Relaxed structures: Au4Al3

Shear strain was applied to Au4Al3 between [110] and [001]. The strain is the decrease of the right angle between them, in hundredths of a radian. Only the atoms relaxed in the strained cells.

Au4Al3 (I4/mmm), relaxed in HISS:
{"group": "I4/mmm", "cell": {"a": 3.443, "c": 19.229}, "sites": [["Al", "2a", 0, 0, 0], ["Al", "4e", 0, 0, 0.2917], ["Au", "4e", 0, 0, 0.1558], ["Au", "4e", 0, 0, 0.429]]}

Au4Al3 (I4/mmm), +1.8% shear strain between [110] and [001], relaxed in r2SCAN:
{"group": "C2/m", "cell": {"a": 4.914, "b": 4.914, "c": 9.819, "beta": 103.46}, "sites": [["Al", "2a", 0, 0, 0], ["Al", "4i", 0.2102, 0.5, 0.4151], ["Au", "4i", 0.0806, 0.5, 0.1418], ["Au", "4i", 0.1618, 0, 0.3138]]}

Au4Al3 (I4/mmm), +1.8% shear strain between [110] and [001], relaxed in PBEsol:
{"group": "C2/m", "cell": {"a": 4.887, "b": 4.886, "c": 9.785, "beta": 103.43}, "sites": [["Al", "2a", 0, 0, 0], ["Al", "4i", 0.2102, 0.5, 0.4156], ["Au", "4i", 0.0797, 0.5, 0.142], ["Au", "4i", 0.1603, 0, 0.3115]]}

Au4Al3 (I4/mmm), +1.8% shear strain between [110] and [001], relaxed in HISS:
{"group": "C2/m", "cell": {"a": 4.869, "b": 4.868, "c": 9.877, "beta": 103.23}, "sites": [["Al", "2a", 0, 0, 0], ["Al", "4i", 0.2106, 0.5, 0.4167], ["Au", "4i", 0.0792, 0.5, 0.1419], ["Au", "4i", 0.16, 0, 0.3116]]}

Au4Al3 (I4/mmm), +1.8% shear strain between [110] and [001], relaxed in HSE06:
{"group": "C2/m", "cell": {"a": 4.89, "b": 4.89, "c": 9.88, "beta": 103.29}, "sites": [["Al", "2a", 0, 0, 0], ["Al", "4i", 0.2105, 0.5, 0.4161], ["Au", "4i", 0.0803, 0.5, 0.1419], ["Au", "4i", 0.1608, 0, 0.3121]]}

Au4Al3 (I4/mmm), +3.6% shear strain between [110] and [001], relaxed in r2SCAN:
{"group": "C2/m", "cell": {"a": 4.915, "b": 4.914, "c": 9.777, "beta": 102.49}, "sites": [["Al", "2a", 0, 0, 0], ["Al", "4i", 0.2124, 0.5, 0.4151], ["Au", "4i", 0.088, 0.5, 0.1416], ["Au", "4i", 0.1659, 0, 0.3138]]}

Au4Al3 (I4/mmm), +3.6% shear strain between [110] and [001], relaxed in PBEsol:
{"group": "C2/m", "cell": {"a": 4.887, "b": 4.886, "c": 9.744, "beta": 102.45}, "sites": [["Al", "2a", 0, 0, 0], ["Al", "4i", 0.2123, 0.5, 0.4156], ["Au", "4i", 0.0864, 0.5, 0.1419], ["Au", "4i", 0.1641, 0, 0.3115]]}

Au4Al3 (I4/mmm), +3.6% shear strain between [110] and [001], relaxed in HISS:
{"group": "C2/m", "cell": {"a": 4.869, "b": 4.868, "c": 9.836, "beta": 102.26}, "sites": [["Al", "2a", 0, 0, 0], ["Al", "4i", 0.2126, 0.5, 0.4167], ["Au", "4i", 0.0859, 0.5, 0.1418], ["Au", "4i", 0.1637, 0, 0.3116]]}

Au4Al3 (I4/mmm), +3.6% shear strain between [110] and [001], relaxed in HSE06:
{"group": "C2/m", "cell": {"a": 4.891, "b": 4.89, "c": 9.838, "beta": 102.32}, "sites": [["Al", "2a", 0, 0, 0], ["Al", "4i", 0.2127, 0.5, 0.4161], ["Au", "4i", 0.0875, 0.5, 0.1417], ["Au", "4i", 0.1648, 0, 0.3121]]}

Au4Al3 (I4/mmm), +5.4% shear strain between [110] and [001], relaxed in r2SCAN:
{"group": "C2/m", "cell": {"a": 4.916, "b": 4.914, "c": 9.736, "beta": 101.51}, "sites": [["Al", "2a", 0, 0, 0], ["Al", "4i", 0.2144, 0.5, 0.4151], ["Au", "4i", 0.093, 0.5, 0.1415], ["Au", "4i", 0.1692, 0, 0.3139]]}

Au4Al3 (I4/mmm), +5.4% shear strain between [110] and [001], relaxed in PBEsol:
{"group": "C2/m", "cell": {"a": 4.888, "b": 4.886, "c": 9.702, "beta": 101.48}, "sites": [["Al", "2a", 0, 0, 0], ["Al", "4i", 0.214, 0.5, 0.4155], ["Au", "4i", 0.0911, 0.5, 0.1417], ["Au", "4i", 0.1671, 0, 0.3116]]}

Au4Al3 (I4/mmm), +5.4% shear strain between [110] and [001], relaxed in HISS:
{"group": "C2/m", "cell": {"a": 4.87, "b": 4.868, "c": 9.795, "beta": 101.28}, "sites": [["Al", "2a", 0, 0, 0], ["Al", "4i", 0.2144, 0.5, 0.4167], ["Au", "4i", 0.091, 0.5, 0.1417], ["Au", "4i", 0.1667, 0, 0.3117]]}

Au4Al3 (I4/mmm), +5.4% shear strain between [110] and [001], relaxed in HSE06:
{"group": "C2/m", "cell": {"a": 4.892, "b": 4.89, "c": 9.797, "beta": 101.34}, "sites": [["Al", "2a", 0, 0, 0], ["Al", "4i", 0.2145, 0.5, 0.4161], ["Au", "4i", 0.0925, 0.5, 0.1416], ["Au", "4i", 0.1679, 0, 0.3122]]}
